TaNiAs (P-62m)

TaNiAs was derived from MoNiAs (P-62m) by replacing Mo by Ta.

r2SCAN: meta-GGA DFT (our DFT code), gave the structure
PBEsol: plane-wave DFT (our DFT code), relaxed for itself

Computing times, on virtual CPUs of a shared AMD EPYC server
Method | k-points | One run
r2SCAN (our DFT code) | 6×6×8 | 74 s on 1 CPU
PBEsol (our DFT code) | 6×6×8 | 45 s on 1 CPU
MS2 (VASP) | 6×6×8 | not given
TASK (VASP) | 6×6×8 | not given
HSE06 (our DFT code) | 6×6×8 | 76 s on 6 CPUs
PBEsol+DMFT (w2dynamics) | 12×8×8 | not given
One run is the wall time to compute the 9-atom cell from scratch, at fixed geometry with those k-points, plus any analysis of its bands, orbitals and charges, which differs between methods. DMFT's k-points and times are for primitive cells, which can have fewer atoms, and one run covers its bands and all the iterations of its loop.

The properties listed below are for a state with no moment on Ni. The resistivity is only the part that phonons cause in a perfect, ordered crystal, by the Boltzmann equation with harmonic phonons and no thermal expansion. In tests, half of 74 compounds measured 1.1 to 2 times r2SCAN's value, or 1.2 to 2.1 times PBEsol's, in part from their defects. A quarter measured more, carbides often several times as much, and a few about a third less than was computed. Spin-orbit coupling is left out, and can matter with Ta: in tests with Ta, W, Re, Ir and Pt, leaving it out put the resistivity 4 to 36% low. The mean over directions is the inverse of the mean conductivity, and is near a polycrystal's value.

Formation energy (eV/atom): r2SCAN gives −0.370, PBEsol gives −0.417
Volume per atom (Å³): r2SCAN gives 14.08, PBEsol gives 13.88
Resistivity from phonons at 300 K (mean over directions), in μΩ cm: PBEsol gives 54.7
Bulk modulus (GPa): PBEsol gives 213

It has no band gap in r2SCAN, and the states at the Fermi level are mainly Ta d and Ni d. It has none in HSE06 either. Dynamical mean-field theory (PBEsol+DMFT in w2dynamics; U = 8.5 eV and J = 0.93 eV on Ni d; a static U of 2 eV on As p) describes the paramagnet at 600 K. Such results depend on U and J, and some true Mott insulators stay metals. The paramagnet is a Fermi liquid. It has a mass enhancement of 1.1 and no large unscreened d moment.

At 0 K, PBEsol finds no imaginary vibration in a supercell of 144 atoms.

The crystal is hexagonal (P-62m). Its primitive cell in POSCAR format:
TaNiAs
1.0
6.1215 0 0
-3.0608 5.3014 0
0 0 3.9039
Ni As Ta
3 3 3
Direct
0.7472 0 0.5
0.2528 0.2528 0.5
0 0.7472 0.5
0 0 0
0.3333 0.6667 0.5
0.6667 0.3333 0.5
0.4149 0 0
0.5851 0.5851 0
0 0.4149 0